Trigonal Hf4CuZnGa2 from first principles

Hf4CuZnGa2 was modelled from Sc4CuZnGa2 (R-3m) by replacing Sc by Zr, then replacing Zr by Hf.

How was it computed?
Structure relaxed by r2SCAN in the program VASP. Also run on that structure: MS-PBEl (VASP). Relaxed separately: PBEsol (Quantum ESPRESSO) and the machine-learned potential SevenNet-0.

Computing times, on virtual CPUs of a shared Intel Xeon server
Method | k-points | One run
r2SCAN (VASP) | 9×9×9 | not given
r2SCAN (GPAW) | 9×9×9 | 12 min on 8 CPUs
PBEsol (Quantum ESPRESSO) | 9×9×9 | not given
MS-PBEl (VASP) | 9×9×9 | not given
SevenNet-0 | n/a | under 1 s on 1 CPU
One run is the wall time to compute the 8-atom cell from scratch, at fixed geometry with those k-points, plus any analysis of its bands, orbitals and charges, which differs between methods.

MS-PBEl is a meta-GGA “made simple”, meant for molecules on metals. The density of states is a broadened average over interpolated bands, and can be 20% or more from the value at the Fermi level itself.

What does the calculation predict?
Formation energy (eV/atom): r2SCAN gives −0.296, PBEsol gives −0.293, SevenNet-0 gives −0.347
Volume per atom (Å³): r2SCAN gives 17.53, PBEsol gives 17.25, SevenNet-0 gives 17.82
Bulk modulus (GPa): SevenNet-0 gives 123
Density of states within 0.4 eV of E_F (states/eV per atom): r2SCAN gives 0.55, PBEsol gives 0.63, MS-PBEl gives 0.61

It has no band gap in r2SCAN, and the states at the Fermi level are mainly Hf d.

What is known of its stability?
At 0 K, SevenNet-0 finds no imaginary vibration in a supercell of 64 atoms.

Where are the atoms?
{"space_group": "R-3m (No. 166, hexagonal axes)", "abc_angstrom": [4.628, 4.628, 22.682], "angles": [90, 90, 120], "sites": [["Hf", "6c", 0, 0, 0.1246], ["Hf", "6c", 0, 0, 0.3747], ["Cu", "3a", 0, 0, 0], ["Zn", "3b", 0, 0, 0.5], ["Ga", "6c", 0, 0, 0.2513]]}